Relaxed structures: NaLi3Te2

In NaLi3Te2, every Te atom was replaced by O, S or Se. Each began in the structure of NaLi3Te2, and the atoms and the lattice relaxed within its symmetry.

NaLi3Te2 (P-4m2), relaxed in PBEsol (VASP):
{"group": "P-4m2", "cell": {"a": 4.723, "c": 6.685}, "sites": [["Li", "1b", 0.5, 0.5, 0], ["Li", "1c", 0.5, 0.5, 0.5], ["Li", "1d", 0, 0, 0.5], ["Na", "1a", 0, 0, 0], ["Te", "2g", 0, 0.5, 0.2688]]}

NaLi3Te2 (P-4m2), relaxed in PBEsol+D3 (SIESTA):
{"group": "P-4m2", "cell": {"a": 4.67, "c": 6.612}, "sites": [["Li", "1b", 0.5, 0.5, 0], ["Li", "1c", 0.5, 0.5, 0.5], ["Li", "1d", 0, 0, 0.5], ["Na", "1a", 0, 0, 0], ["Te", "2g", 0, 0.5, 0.2683]]}

NaLi3O2 (P-4m2), unstable to distortion according to a learned potential, relaxed in r2SCAN (VASP):
{"group": "P-4m2", "cell": {"a": 3.431, "c": 4.86}, "sites": [["Li", "1b", 0.5, 0.5, 0], ["Li", "1c", 0.5, 0.5, 0.5], ["Li", "1d", 0, 0, 0.5], ["Na", "1a", 0, 0, 0], ["O", "2g", 0, 0.5, 0.2754]]}

NaLi3S2 (P-4m2), relaxed in PBEsol (VASP):
{"group": "P-4m2", "cell": {"a": 4.178, "c": 5.914}, "sites": [["Li", "1b", 0.5, 0.5, 0], ["Li", "1c", 0.5, 0.5, 0.5], ["Li", "1d", 0, 0, 0.5], ["Na", "1a", 0, 0, 0], ["S", "2g", 0, 0.5, 0.271]]}

NaLi3Se2 (P-4m2), relaxed in PBEsol (VASP):
{"group": "P-4m2", "cell": {"a": 4.378, "c": 6.197}, "sites": [["Li", "1b", 0.5, 0.5, 0], ["Li", "1c", 0.5, 0.5, 0.5], ["Li", "1d", 0, 0, 0.5], ["Na", "1a", 0, 0, 0], ["Se", "2g", 0, 0.5, 0.2701]]}

NaLi3Se2 (P-4m2), relaxed in PBEsol+D3 (SIESTA):
{"group": "P-4m2", "cell": {"a": 4.325, "c": 6.124}, "sites": [["Li", "1b", 0.5, 0.5, 0], ["Li", "1c", 0.5, 0.5, 0.5], ["Li", "1d", 0, 0, 0.5], ["Na", "1a", 0, 0, 0], ["Se", "2g", 0, 0.5, 0.2701]]}

NaLi3Se2 (P-4m2), held on the lattice of NaLi3Te2, relaxed in PBEsol (VASP):
{"group": "P-4m2", "cell": {"a": 4.723, "c": 6.685}, "sites": [["Li", "1b", 0.5, 0.5, 0], ["Li", "1c", 0.5, 0.5, 0.5], ["Li", "1d", 0, 0, 0.5], ["Na", "1a", 0, 0, 0], ["Se", "2g", 0, 0.5, 0.2669]]}

NaLi3Se2 (P-4m2), held on the lattice of NaLi3Te2, relaxed in r2SCAN (VASP):
{"group": "P-4m2", "cell": {"a": 4.749, "c": 6.731}, "sites": [["Li", "1b", 0.5, 0.5, 0], ["Li", "1c", 0.5, 0.5, 0.5], ["Li", "1d", 0, 0, 0.5], ["Na", "1a", 0, 0, 0], ["Se", "2g", 0, 0.5, 0.2653]]}
